Relaxed structures: KLiO

Shear strain was applied to KLiO between [100] and [010]. The strain is the decrease of the right angle between them, in hundredths of a radian. Only the atoms relaxed in the strained cells.

KLiO (Cmce), relaxed in r2SCAN (our DFT code):
{"group": "Cmce", "cell": {"a": 8.585, "b": 6.357, "c": 6.392}, "sites": [["K", "8d", 0.1772, 0, 0], ["Li", "8f", 0, 0.1249, 0.3739], ["O", "8f", 0, 0.17, 0.6668]]}

KLiO (Cmce), relaxed in r2SCAN+D3(BJ) (our DFT code):
{"group": "Cmce", "cell": {"a": 8.403, "b": 6.314, "c": 6.351}, "sites": [["K", "8d", 0.18, 0, 0], ["Li", "8f", 0, 0.1255, 0.3733], ["O", "8f", 0, 0.1699, 0.6664]]}

KLiO (Cmce), +0.75% shear strain between [100] and [010], relaxed in r2SCAN (our DFT code):
{"group": "P2_1/c", "cell": {"a": 5.322, "b": 6.392, "c": 6.357, "beta": 126.24}, "sites": [["K", "4e", 0.3544, 0.0013, 0.1762], ["Li", "4e", 0.0015, 0.6261, 0.8758], ["O", "4e", 0.0028, 0.6667, 0.1714]]}

KLiO (Cmce), +0.75% shear strain between [100] and [010], relaxed in LDA (SIESTA):
{"group": "P2_1/c", "cell": {"a": 5.166, "b": 6.315, "c": 6.264, "beta": 126.89}, "sites": [["K", "4e", 0.3593, 0.0027, 0.1781], ["Li", "4e", 0.003, 0.6276, 0.8756], ["O", "4e", 0.0062, 0.6655, 0.1733]]}

KLiO (Cmce), +1.5% shear strain between [100] and [010], relaxed in r2SCAN (our DFT code):
{"group": "P2_1/c", "cell": {"a": 5.302, "b": 6.392, "c": 6.357, "beta": 125.97}, "sites": [["K", "4e", 0.3543, 0.0042, 0.1745], ["Li", "4e", 0.0046, 0.6261, 0.8774], ["O", "4e", 0.0094, 0.6667, 0.1746]]}

KLiO (Cmce), +1.5% shear strain between [100] and [010], relaxed in LDA (SIESTA):
{"group": "P2_1/c", "cell": {"a": 5.147, "b": 6.315, "c": 6.265, "beta": 126.62}, "sites": [["K", "4e", 0.359, 0.0073, 0.1756], ["Li", "4e", 0.0081, 0.6275, 0.878], ["O", "4e", 0.0171, 0.6654, 0.1786]]}

KLiO (Cmce), +2.25% shear strain between [100] and [010], relaxed in r2SCAN (our DFT code):
{"group": "P2_1/c", "cell": {"a": 5.283, "b": 6.392, "c": 6.357, "beta": 125.69}, "sites": [["K", "4e", 0.3542, 0.0057, 0.1733], ["Li", "4e", 0.0064, 0.6261, 0.8782], ["O", "4e", 0.0125, 0.6667, 0.1761]]}

KLiO (Cmce), +2.25% shear strain between [100] and [010], relaxed in r2SCAN+D3(BJ) (our DFT code):
{"group": "P2_1/c", "cell": {"a": 5.199, "b": 6.351, "c": 6.314, "beta": 126.09}, "sites": [["K", "4e", 0.3597, 0.0047, 0.1774], ["Li", "4e", 0.0048, 0.6267, 0.8768], ["O", "4e", 0.0094, 0.6664, 0.1745]]}

KLiO (Cmce), +2.25% shear strain between [100] and [010], relaxed in LDA (SIESTA):
{"group": "P2_1/c", "cell": {"a": 5.128, "b": 6.315, "c": 6.265, "beta": 126.35}, "sites": [["K", "4e", 0.3586, 0.0095, 0.1741], ["Li", "4e", 0.0105, 0.6275, 0.8791], ["O", "4e", 0.0215, 0.6653, 0.1807]]}
